Relaxed structures: Mg3As2

Superlattices of Mg3As2 and Mg3P2 were built with (001) interfaces. Each has n planes of As and then n of P, and n was varied. Each stands free: its atoms and lattice relaxed, so the two kinds of layer share one in-plane lattice. The two pure crystals are given unstrained, in the same structure.

Mg3AsP (Cmme), 1 + 1 superlattice, unstable to distortion according to a learned potential, relaxed in PBEsol:
{"group": "Cmme", "cell": {"a": 8.466, "b": 8.703, "c": 6.069}, "sites": [["As", "4f", 0.25, 0.25, 0.5], ["Mg", "4g", 0, 0.25, 0.2297], ["Mg", "8l", 0.25, 0, 0.2491], ["P", "4c", 0, 0, 0]]}
